Monoclinic InGaAl2B2As6 from first principles

This crystal was derived from InAlBAs3 (P3m1; itself made from AlAs by substitution) by rearranging the B and Al atoms into a pattern of space group Pm, then replacing 50% of the In by Ga in an ordered pattern.

Structure relaxed by HSE06 in the program VASP. Relaxed separately: r2SCAN (VASP) and the machine-learned potential PET-OMat-S.

Computing times, on virtual CPUs of a shared Intel Xeon server
Method | k-points | One run
HSE06 (VASP) | 3×4×2 | 7.3 min on 16 CPUs
r2SCAN (VASP) | 5×8×3 | 5 min on 2 CPUs
TPSS (VASP) | 5×8×3 | 6.9 min on 2 CPUs
TM (VASP) | 5×8×3 | 5.1 min on 2 CPUs
PET-OMat-S | n/a | under 1 s on 1 CPU
One run is the wall time to compute the 12-atom cell from scratch, at fixed geometry with those k-points, plus any analysis of its bands, orbitals and charges, which differs between methods. Semilocal runs correct the energies, forces and stresses of HSE06 (VASP) for a coarse k-mesh, and a single run's time leaves them out.

The HSE06 k-mesh is coarse, which can put its gap about 0.05 eV off.

data_InGaAl2B2As6
_symmetry_space_group_name_H-M 'Pm'
_symmetry_Int_Tables_number 6
_cell_length_a 6.743
_cell_length_b 3.816
_cell_length_c 9.45
_cell_angle_alpha 90
_cell_angle_beta 90.49
_cell_angle_gamma 90
loop_
_atom_site_label
_atom_site_fract_x
_atom_site_fract_y
_atom_site_fract_z
B1 0.9803 0 0.0209
Al1 0.5042 0.5 0.9987
B2 0.8307 0.5 0.3194
Al2 0.3319 0 0.3285
As1 0.6994 0 0.9141
As2 0.1311 0.5 0.9601
As3 0.8329 0.5 0.5402
As4 0.3478 0 0.5835
As5 0.9711 0 0.2439
As6 0.5315 0.5 0.2528
Ga1 0.686 0 0.6514
In1 0.1533 0.5 0.6862

At 0 K, PET-OMat-S finds no imaginary vibration in a supercell of 48 atoms.

Property | Method and value
Band gap (eV) | HSE06 gives 0.80, r2SCAN gives 0.38
Formation energy (eV/atom) | HSE06 gives −0.192, r2SCAN gives −0.191, PET-OMat-S gives −0.078
Volume per atom (Å³) | HSE06 gives 20.26, r2SCAN gives 20.38, PET-OMat-S gives 20.93
Bulk modulus (GPa) | PET-OMat-S gives 72

In HSE06 the gap is indirect; the valence edge is mainly As p. PBEsol in the program VASP disagrees on the band gap, giving 0.02 eV. PBEsol+D3(BJ) in the program GPAW disagrees on the band gap, giving 0.09 eV.